Crystal record: Y2Ga3ScN6 (C2)

This crystal was built from Y5ScN6 (C2/m) by replacing 60% of the Y by Ga in an ordered pattern.

How was it computed?
VASP relaxed the cell in HSE06, with PBE PAW potentials (N, Sc_sv, Ga_d, Y_sv), a 520 eV cutoff, Gaussian smearing of 0.02 eV, 25% exact exchange screened at 0.2 1/Å, and energies, forces and stresses corrected to twice the k-points along each axis by r2SCAN's change. A copy was also relaxed with r2SCAN (VASP).

Computing times, on virtual CPUs of a shared Intel Xeon server
Method | k-points | One run
HSE06 (VASP) | 3×3×3 | not given
r2SCAN (VASP) | 6×6×5 | not given
GLLB-SC (GPAW) | 6×6×5 | 4.5 min on 2 CPUs
M05 (VASP) | 3×3×3 | not given
One run is the wall time to compute the 12-atom cell from scratch, at fixed geometry with those k-points, plus any analysis of its bands, orbitals and charges, which differs between methods. Semilocal runs correct the energies, forces and stresses of HSE06 (VASP) for a coarse k-mesh, and a single run's time leaves them out.

A machine-learned potential finds that this structure, once disturbed, distorts and gains at least 7 meV per atom. The HSE06 k-mesh is coarse, which can put its gap about 0.1 eV off.

What does the calculation predict?
Property | HSE06 | r2SCAN
Band gap (eV) | 2.64 | 1.91
Formation energy (eV/atom) | −0.929 | −1.031
Volume per atom (Å³) | 11.51 | 11.64
Harmonic-mean electron mass (m_e) | n/a | 0.468

In HSE06 the gap is indirect; the valence edge is mainly N p. GLLB-SC in the program GPAW disagrees on the harmonic-mean electron mass, giving 0.235 m_e. M05 typically makes a semiconductor's gap 0.8 eV too wide. The hybrid M05 in the program VASP disagrees on the band gap, giving 3.39 eV.

What is known of its stability?
At 0 K, the machine-learned potential PET-MAD-S 1.6 finds it unstable, with imaginary vibration at the zone centre (down to 101i cm⁻¹).

Where are the atoms?
data_Y2Ga3ScN6
_symmetry_space_group_name_H-M 'C2'
_symmetry_Int_Tables_number 5
_cell_length_a 5.567
_cell_length_b 9.548
_cell_length_c 5.532
_cell_angle_alpha 90
_cell_angle_beta 110.01
_cell_angle_gamma 90
loop_
_atom_site_label
_atom_site_fract_x
_atom_site_fract_y
_atom_site_fract_z
N1 0.251 0.4866 0.263
N2 0.2304 0.33 0.7448
N3 0.2462 0.1763 0.2692
Sc1 0 0.4949 0.5
Y1 0 0.0004 0
Ga1 0 0.3325 0
Y2 0 0.6645 0
Ga2 0 0.1846 0.5
Ga3 0 0.8373 0.5